Computed properties of MoNiAl (Imma)

This crystal was derived from MoNiGa (Imma) by replacing Ga by Al.

How was it computed?
Structure relaxed by r2SCAN in a DFT program. Relaxed separately: PBEsol.

Computing times, on virtual CPUs of a shared AMD EPYC server
Method | k-points | One run
r2SCAN | 10×10×10 | 77 s on 1 CPU
PBEsol | 10×10×10 | 59 s on 1 CPU
r2SCAN+rVV10 | 10×10×10 | 2.2 min on 2 CPUs
HSE06 | 8×8×8 | 68 s on 4 CPUs
One run is the wall time to compute the 6-atom cell from scratch, at fixed geometry with those k-points, plus any analysis of its bands, orbitals and charges, which differs between methods.

The properties listed below are for a state with no moment on Ni. The plasma energy is the unscreened one, from the bands' slopes on the Fermi surface, which was sampled on a fine grid of its own, and not on the k-mesh. It is not the plasmon's energy, which is shifted by transitions between bands. Among metals that have been measured, Drude fits to optical data mostly come within 10% of such values for simple and noble metals. They are up to about 40% lower for transition metals and their compounds, and lower still for strongly correlated ones. The mean over directions is a root mean square. The resistivity is only the part that phonons cause in a perfect, ordered crystal, by the Boltzmann equation with harmonic phonons and no thermal expansion. In tests, half of 74 compounds measured 1.1 to 2 times r2SCAN's value, or 1.2 to 2.1 times PBEsol's, in part from their defects. A quarter measured more, carbides often several times as much, and a few about a third less than was computed. The mean over directions is the inverse of the mean conductivity, and is near a polycrystal's value.

Where are the atoms?
{"space_group": "Imma (No. 74)", "abc_angstrom": [4.752, 4.914, 6.662], "angles": [90, 90, 90], "sites": [["Ni", "4d", 0.25, 0.25, 0.75], ["Al", "4a", 0, 0, 0], ["Mo", "4e", 0, 0.25, 0.3727]]}

What does the calculation predict?
Formation energy (eV/atom): r2SCAN gives −0.371, PBEsol gives −0.357
Volume per atom (Å³): r2SCAN gives 12.96, PBEsol gives 12.83
Resistivity from phonons at 300 K (mean over directions), in μΩ cm: r2SCAN gives 34.1, PBEsol gives 34.5
Drude plasma energy (mean over directions), in eV: r2SCAN gives 3.39, PBEsol gives 3.40

It has no band gap in r2SCAN, and the states at the Fermi level are mainly Mo d and Ni d. It has none in HSE06 either.

What is known of its stability?
At 0 K, r2SCAN finds no imaginary vibration in a supercell of 384 atoms.